Monoclinic Y3Sc4GaN8 from first principles

This crystal was built from Y3Sc4InN8 (Pm; itself made from ScN by substitution) by replacing In by Ga.

Structure relaxed by PBE in the program VASP. Also run on that structure: the hybrid PBE0 (VASP) and r2SCAN (VASP). Relaxed separately: the machine-learned potential PET-OMat-S.

Computing times, on virtual CPUs of a shared server
Method | k-points | One run
PBE (VASP) | 4×7×2 | 3.1 min on 2 CPUs
r2SCAN (VASP) | 4×7×2 | 3.7 min on 4 CPUs
PBE0 (VASP) | 2×4×1 | 7 min on 4 CPUs
PET-OMat-S | n/a | under 1 s on 1 CPU
One run is the wall time to compute the 16-atom cell from scratch, at fixed geometry with those k-points, plus any analysis of its bands, orbitals and charges, which differs between methods.

The crystal is monoclinic (Pm). Its primitive cell in POSCAR format:
Y3Sc4GaN8
1.0
-5.7899 0 -0.0659
0 3.2746 0
1.8062 0 -10.6631
N Sc Y Ga
8 4 3 1
Direct
0.3633 0 0.1232
0.6142 0.5 0.3763
0.8774 0 0.6331
0.1245 0.5 0.8725
0.8892 0.5 0.1171
0.1186 0 0.3758
0.326 0.5 0.6244
0.6471 0 0.861
0.0142 0 0.0017
0.2504 0.5 0.2516
0.999 0.5 0.5032
0.2295 0 0.743
0.4986 0 0.5124
0.5064 0.5 0.9885
0.7517 0 0.2505
0.7901 0.5 0.7657

Y has 6 N at 2.34 to 2.45 Å; Sc has 6 N at 2.13 to 2.55 Å; Ga has 5 N at 2.09 to 2.28 Å.

At 0 K, PET-OMat-S finds no imaginary vibration in a supercell of 32 atoms.

Property | Method and value
Band gap (eV) | PBE gives 0.38, PBE0 gives 2.13, r2SCAN gives 0.77
Formation energy (eV/atom) | PBE gives −1.535, PET-OMat-S gives −1.593
Volume per atom (Å³) | PBE gives 12.66, PET-OMat-S gives 12.65
Bulk modulus (GPa) | PET-OMat-S gives 162
Harmonic-mean electron mass (m_e) | PBE gives 0.239
Harmonic-mean hole mass (m_e) | PBE gives 0.42

In PBE the gap is direct; the valence edge is mainly N p; the conduction edge is mainly Sc d and Y d.